Trigonal CaMgTl2Br6 from first principles

This crystal was modelled from SrMgTl2Cl6 (R-3) by replacing Sr by Ca, then replacing Cl by Br.

How was it computed?
We optimised the atoms and lattice with plane-wave PBEsol in our DFT code, keeping the symmetry. We then ran G0W0@PBEsol (VASP) on the result. For comparison we relaxed it with the machine-learned potential MACE-MPA-0.

Computing times, on virtual CPUs of a shared AMD EPYC server
Method | k-points | One run
PBEsol (our DFT code) | 5×5×5 | 31 s on 1 CPU
r2SCAN (our DFT code) | 5×5×5 | 32 s on 1 CPU
HSE06 (our DFT code) | 3×3×3 | 48 s on 1 CPU
DSH (our DFT code) | 3×3×3 | 77 s on 1 CPU
G0W0@PBEsol (VASP) | 2×2×2 | not given
evGW@r2SCAN (VASP) | 2×2×2 | not given
MACE-MPA-0 | n/a | under 1 s on 1 CPU
One run is the wall time to compute the 10-atom cell from scratch, at fixed geometry with those k-points, plus any analysis of its bands, orbitals and charges, which differs between methods. One run of DSH (our DFT code) leaves out the run for its permittivity.

The G0W0@PBEsol gap is rough, as its basis and k-mesh aren't fully converged. Spin-orbit coupling is left out of the properties listed below, though the crystal holds Tl. The formation energy's elemental references include the Br2 molecule.

What does the calculation predict?
Property | PBEsol | G0W0@PBEsol | MACE-MPA-0
Band gap (eV) | 3.63 | 5.29 | n/a
Formation energy (eV/atom) | −1.490 | n/a | −1.544
Volume per atom (Å³) | 31.11 | n/a | 33.34
Bulk modulus (GPa) | 23 | n/a | 21

In PBEsol the gap is nearly direct; the valence edge is mainly Br p; the conduction edge is mainly Tl p. evGW@r2SCAN tends to overestimate gaps. The self-consistent evGW@r2SCAN in the program VASP gives a band gap of 6.24 eV.

What is known of its stability?
At 0 K, PBEsol finds no imaginary vibration at the zone centre.

Where are the atoms?
The crystal is trigonal (R-3). Its primitive cell in extended XYZ format, in Å:
10
Lattice="3.8411 2.2177 6.086 -3.8411 2.2177 6.086 0 -4.4354 6.086" pbc="T T T"
Mg 0 0 9.129
Br -1.518 -1.564 10.652
Br 1.518 1.564 7.606
Br 2.114 -0.533 10.652
Br -2.114 0.533 7.606
Br -0.595 2.097 10.652
Br 0.595 -2.097 7.606
Ca 0 0 0
Tl 0 0 5.029
Tl 0 0 13.229